Relaxed structures: Pb4S3Te

In Pb4S3Te, every Pb atom was replaced by Cd or Sn. Each began in the structure of Pb4S3Te, and the atoms and the lattice relaxed within its symmetry.

Pb4S3Te (Cmmm), relaxed in r2SCAN (VASP):
{"group": "Cmmm", "cell": {"a": 8.65, "b": 12.249, "c": 4.331}, "sites": [["Pb", "4g", 0.2331, 0.5, 0], ["Pb", "4j", 0, 0.2579, 0.5], ["S", "2c", 0, 0.5, 0.5], ["S", "4e", 0.25, 0.25, 0], ["Te", "2d", 0, 0, 0.5]]}

Pb4S3Te (Cmmm), relaxed in PBEsol (VASP):
{"group": "Cmmm", "cell": {"a": 8.543, "b": 12.094, "c": 4.276}, "sites": [["Pb", "4g", 0.2327, 0.5, 0], ["Pb", "4j", 0, 0.2582, 0.5], ["S", "2c", 0, 0.5, 0.5], ["S", "4e", 0.25, 0.25, 0], ["Te", "2d", 0, 0, 0.5]]}

Sn4S3Te (Cmmm), unstable to distortion according to a learned potential, relaxed in PBEsol (VASP):
{"group": "Cmmm", "cell": {"a": 8.302, "b": 11.78, "c": 4.173}, "sites": [["S", "2c", 0, 0.5, 0.5], ["S", "4e", 0.25, 0.25, 0], ["Sn", "4g", 0.2316, 0.5, 0], ["Sn", "4j", 0, 0.2586, 0.5], ["Te", "2d", 0, 0, 0.5]]}

Sn4S3Te (Cmmm), held on the lattice of Pb4S3Te, relaxed in r2SCAN (VASP):
{"group": "Cmmm", "cell": {"a": 8.65, "b": 12.248, "c": 4.331}, "sites": [["S", "2c", 0, 0.5, 0.5], ["S", "4e", 0.25, 0.25, 0], ["Sn", "4g", 0.2332, 0.5, 0], ["Sn", "4j", 0, 0.2579, 0.5], ["Te", "2d", 0, 0, 0.5]]}

Sn4S3Te (Cmmm), held on the lattice of Pb4S3Te, relaxed in PBEsol (VASP):
{"group": "Cmmm", "cell": {"a": 8.543, "b": 12.091, "c": 4.273}, "sites": [["S", "2c", 0, 0.5, 0.5], ["S", "4e", 0.25, 0.25, 0], ["Sn", "4g", 0.2324, 0.5, 0], ["Sn", "4j", 0, 0.2582, 0.5], ["Te", "2d", 0, 0, 0.5]]}
